Relaxed structures: Pb2TiSnO6

Biaxial strain was applied to Pb2TiSnO6 in the (100) plane. Positive strain is tensile. Indices refer to the conventional cell of the ordered crystal (Pmm2). On the tetragonal axes of the simpler crystal in which Ti and Sn aren't told apart, (100) is of the type {100}. The atoms and the rest of the lattice relaxed, so that the only stress is the imposed one.

Pb2TiSnO6 (Pmm2), -1.5% biaxial strain in the (100) plane, relaxed in PBE (VASP):
{"group": "Pmm2", "cell": {"a": 4.081, "b": 7.883, "c": 4.213}, "sites": [["O", "1a", 0, 0, 0.5004], ["O", "1b", 0, 0.5, 0.4937], ["O", "1c", 0.5, 0, 0.9997], ["O", "1d", 0.5, 0.5, 0.0351], ["O", "2h", 0.5, 0.241, 0.4921], ["Pb", "2g", 0, 0.2436, 0.1166], ["Sn", "1d", 0.5, 0.5, 0.5544], ["Ti", "1c", 0.5, 0, 0.5797]]}

Pb2TiSnO6 (Pmm2), -0.75% biaxial strain in the (100) plane, relaxed in PBE (VASP):
{"group": "Pmm2", "cell": {"a": 4.057, "b": 7.943, "c": 4.245}, "sites": [["O", "1a", 0, 0, 0.4975], ["O", "1b", 0, 0.5, 0.4905], ["O", "1c", 0.5, 0, 0.9961], ["O", "1d", 0.5, 0.5, 0.0349], ["O", "2h", 0.5, 0.2412, 0.4924], ["Pb", "2g", 0, 0.2439, 0.1198], ["Sn", "1d", 0.5, 0.5, 0.557], ["Ti", "1c", 0.5, 0, 0.5802]]}

Pb2TiSnO6 (Pmm2), +0.75% biaxial strain in the (100) plane, relaxed in PBE (VASP):
{"group": "Pmm2", "cell": {"a": 4.011, "b": 8.063, "c": 4.309}, "sites": [["O", "1a", 0, 0, 0.4919], ["O", "1b", 0, 0.5, 0.4835], ["O", "1c", 0.5, 0, 0.9889], ["O", "1d", 0.5, 0.5, 0.0339], ["O", "2h", 0.5, 0.2416, 0.493], ["Pb", "2g", 0, 0.2446, 0.1261], ["Sn", "1d", 0.5, 0.5, 0.5629], ["Ti", "1c", 0.5, 0, 0.5811]]}

Pb2TiSnO6 (Pmm2), +1.5% biaxial strain in the (100) plane, relaxed in PBE (VASP):
{"group": "Pmm2", "cell": {"a": 3.988, "b": 8.123, "c": 4.341}, "sites": [["O", "1a", 0, 0, 0.4894], ["O", "1b", 0, 0.5, 0.4795], ["O", "1c", 0.5, 0, 0.9855], ["O", "1d", 0.5, 0.5, 0.033], ["O", "2h", 0.5, 0.2419, 0.4933], ["Pb", "2g", 0, 0.245, 0.1292], ["Sn", "1d", 0.5, 0.5, 0.5663], ["Ti", "1c", 0.5, 0, 0.5817]]}

Pb2TiSnO6 (Pmm2), +1.5% biaxial strain in the (100) plane, other dimensions held, relaxed in PBE (VASP):
{"group": "Pmm2", "cell": {"a": 4.034, "b": 8.123, "c": 4.341}, "sites": [["O", "1a", 0, 0, 0.4898], ["O", "1b", 0, 0.5, 0.4823], ["O", "1c", 0.5, 0, 0.9838], ["O", "1d", 0.5, 0.5, 0.0325], ["O", "2h", 0.5, 0.2418, 0.4917], ["Pb", "2g", 0, 0.245, 0.1317], ["Sn", "1d", 0.5, 0.5, 0.5643], ["Ti", "1c", 0.5, 0, 0.5809]]}
